Relaxed structures: LiCl

The outermost plane of Li on both faces of a (110) film of LiCl was replaced by Na, Cu or Ag. The film has 8 atoms in its cell. They relaxed, at the in-plane lattice that an earlier step gave it.

A (110) film of LiCl, about 7 Å thick, relaxed in PBEsol (VASP):
8
Lattice="3.5805 0 0 0 5.0635 0 0 0 18.3708" pbc="T T F"
Cl 1.79 0 6.438
Li 1.79 2.532 6.8
Li 0 0 8.023
Cl 0 2.532 8.304
Cl 1.79 0 10.066
Li 1.79 2.532 10.348
Li 0 0 11.571
Cl 0 2.532 11.933

A (110) film of LiCl, about 7 Å thick, relaxed in PBE (CP2K):
8
Lattice="3.5805 0 0 0 5.0635 0 0 0 18.3708" pbc="T T F"
Cl 1.79 0 6.351
Li 1.79 2.532 6.752
Li 0 0 7.953
Cl 0 2.532 8.27
Cl 1.79 0 10.101
Li 1.79 2.532 10.418
Li 0 0 11.619
Cl 0 2.532 12.02

A (110) film of LiCl, about 7 Å thick, with Na for the outermost Li, relaxed in PBEsol (VASP):
8
Lattice="3.5805 0 0 0 5.0635 0 0 0 18.4865" pbc="T T F"
Cl 1.79 0 6.362
Na 1.79 2.532 6.527
Li 0 0 8.181
Cl 0 2.532 8.47
Cl 1.79 0 10.016
Li 1.79 2.532 10.306
Na 0 0 11.96
Cl 0 2.532 12.124

A (110) film of LiCl, about 7 Å thick, with Na for the outermost Li, relaxed in PBE (CP2K):
8
Lattice="3.5805 0 0 0 5.0635 0 0 0 18.4865" pbc="T T F"
Cl 1.79 0 6.278
Na 1.79 2.532 6.462
Li 0 0 8.156
Cl 0 2.532 8.441
Cl 1.79 0 10.046
Li 1.79 2.532 10.331
Na 0 0 12.025
Cl 0 2.532 12.208

A (110) film of LiCl, about 7 Å thick, with Cu for the outermost Li, relaxed in PBEsol (VASP):
8
Lattice="3.5805 0 0 0 5.0635 0 0 0 18.4865" pbc="T T F"
Cl 1.79 0 6.43
Cu 1.79 2.532 6.994
Li 0 0 7.926
Cl 0 2.532 8.372
Cl 1.79 0 10.115
Li 1.79 2.532 10.561
Cu 0 0 11.493
Cl 0 2.532 12.056

A (110) film of LiCl, about 7 Å thick, with Cu for the outermost Li, relaxed in PBE (CP2K):
8
Lattice="3.5805 0 0 0 5.0635 0 0 0 18.4865" pbc="T T F"
Cl 1.79 0 6.302
Cu 1.79 2.532 6.856
Li 0 0 7.821
Cl 0 2.532 8.324
Cl 1.79 0 10.162
Li 1.79 2.532 10.666
Cu 0 0 11.63
Cl 0 2.532 12.185

A (110) film of LiCl, about 7 Å thick, with Ag for the outermost Li, relaxed in PBEsol (VASP):
8
Lattice="3.5805 0 0 0 5.0635 0 0 0 18.4865" pbc="T T F"
Cl 1.79 0 6.342
Ag 1.79 2.532 6.53
Li 0 0 8.116
Cl 0 2.532 8.493
Cl 1.79 0 9.994
Li 1.79 2.532 10.37
Ag 0 0 11.957
Cl 0 2.532 12.144

A (110) film of LiCl, about 7 Å thick, with Ag for the outermost Li, relaxed in PBE (CP2K):
8
Lattice="3.5805 0 0 0 5.0635 0 0 0 18.4865" pbc="T T F"
Cl 1.79 0 6.271
Ag 1.79 2.532 6.365
Li 0 0 8.145
Cl 0 2.532 8.452
Cl 1.79 0 10.035
Li 1.79 2.532 10.341
Ag 0 0 12.121
Cl 0 2.532 12.215
